Relaxed structures: PdSe2

In PdSe2, one Pd atom in 8 was replaced by Cu, Rh or Au. All runs used one cell of 24 atoms, in which the atoms and the lattice relaxed.

Rh substituting for Pd in PdSe2 (Pa-3), 1 in 8, relaxed in PBEsol:
{"group": "R-3", "cell": {"a": 8.657, "c": 21.3}, "sites": [["Pd", "3a", 0, 0, 0], ["Pd", "9d", 0, 0.5, 0.5], ["Pd", "9e", 0, 0.5, 0], ["Rh", "3b", 0, 0, 0.5], ["Se", "6c", 0, 0, 0.1921], ["Se", "6c", 0, 0, 0.3072], ["Se", "18f", 0.0093, 0.2559, 0.0638], ["Se", "18f", 0.0136, 0.2499, 0.5627]]}
